Relaxed structures: RuGe

In RuGe, a fraction x of the Ge atoms was replaced by Al. Every composition used one cell of 8 atoms with 4 of these sites, and the atoms and the lattice relaxed.

RuGe (Pm-3m), relaxed in AM05 (VASP):
{"group": "Pm-3m", "cell": {"a": 2.998}, "sites": [["Ge", "1b", 0.5, 0.5, 0.5], ["Ru", "1a", 0, 0, 0]]}

Ru2AlGe (P4/mmm), relaxed in PBE (our DFT code):
{"group": "P4/mmm", "cell": {"a": 4.251, "c": 3.013}, "sites": [["Al", "1b", 0, 0, 0.5], ["Ge", "1d", 0.5, 0.5, 0.5], ["Ru", "2f", 0, 0.5, 0]]}

Ru2AlGe (P4/mmm), relaxed in AM05 (VASP):
{"group": "P4/mmm", "cell": {"a": 4.204, "c": 2.98}, "sites": [["Al", "1b", 0, 0, 0.5], ["Ge", "1d", 0.5, 0.5, 0.5], ["Ru", "2f", 0, 0.5, 0]]}
